Magnetic moments of Rb2MgFe3F12 (C2/m)

The starting structure is that of Cs2Cu3SnF12 (R-3m), with Cu replaced by Fe, Cs replaced by Rb, and Sn replaced by Mg.

Method
VASP relaxed the atoms and the lattice in PBE+U, with PBE PAW potentials (F, Mg, Fe_pv, Rb_sv), a 520 eV cutoff, Gaussian smearing of 0.05 eV, U = 5.3 eV on Fe d and 4×4×4 k-points along the computed cell's own vectors. r2SCAN was run once at that geometry, with no U, from the same starting spins. The spins are collinear and spin–orbit coupling is left out, so no moment has an orbital part. An atom's moment is the part within a sphere round it, so the atoms' moments needn't add up to the cell's. In a test, such moments on V to Ni lay typically 0.2 to 0.4 μB from measured ordered moments. In a test, a search of spin orders like the one below ended with antiparallel spins for three in four known antiferromagnets, and with parallel ones for seven in eight ferromagnets.

Computing times, on virtual CPUs of a shared Intel Xeon server
Method | k-points | Work | Runs | Total CPU time
PBE+U (VASP) | 4×4×4 | 1 cell of 18 atoms, relaxed | 9 | 14 h
r2SCAN (VASP) | 4×4×4 | 1 cell of 18 atoms, fixed geometry | 1 | 6.7 h
A total includes any relaxation, mostly from another method's geometry, and further runs for band edges, spin states, other properties or references, whose cells and meshes can differ.

A machine-learned potential finds that the relaxed structure, once disturbed, distorts and gains about 12 meV per atom or more. In a metal, r2SCAN tends to overstate moments. The PBE+U formation energy is against the pure elements, each relaxed by the same method but with no U on Fe. It includes the fitted corrections of Wang et al. (2021) that the Materials Project uses: −0.462 eV for each F and −2.256 eV for each Fe. In a test on known compounds, such values lay typically 0.05 eV per atom from measured enthalpies, and over 0.18 in one case of ten. It doesn't show whether the crystal is stable against other compounds.

Structure
The crystal is monoclinic, C2/m (No. 12), with a = 12.697 Å, b = 7.460 Å, c = 7.404 Å, β = 124.2°. These and the sites are of the conventional cell, and the computed one has 18 atoms.

Element | Site | Position | Spin moment in PBE+U (μB) | Spin moment in r2SCAN (μB)
F | 4i | 0.1777, 0, 0.4323 | 0.09 | 0.12
F | 8j | 0.1241, 0.3109, 0.1743 | −0.04 | −0.03
F | 4i | 0.4351, 0, 0.1822 | −0.08 | −0.09
F | 8j | 0.3742, 0.1932, 0.4292 | 0.05 | 0.08
Mg | 2d | 0, 1/2, 1/2 | 0.00 | 0.00
Fe | 4f | 1/4, 1/4, 1/2 | 4.15 | 4.07
Fe | 2b | 0, 1/2, 0 | −4.42 | −4.21
Rb | 4i | 0.1281, 0, 0.8533 | 0.00 | 0.00

Results
Property | Method and value
Net spin moment of the 18-atom cell | PBE+U gives 4.00 μB, r2SCAN gives 4.25 μB
Formation energy | PBE+U gives −2.970 eV/atom
Volume | PBE+U gives 16.11 Å³ per atom

In PBE+U the state given has antiparallel spins that don't cancel, and no gap or one of under 0.1 eV. Its spins started with sizes of 5 μB on Fe. The crystal was first relaxed from a start with parallel spins, and one other pattern of signs was then tried at that geometry. That lay 23 meV per atom of Fe below the first state, so it was relaxed in its turn and is the one given. The first had parallel spins, with a net moment of 14.00 μB for this cell. An order that wasn't tried may lie lower. The relaxation kept the symmetry of the atoms and their starting spins. Any distortions of under 0.02 Å were then averaged out. The crystal started in the space group R-3m and ended in C2/m. That change may belong to this one state at 0 K, and need not be seen in a sample.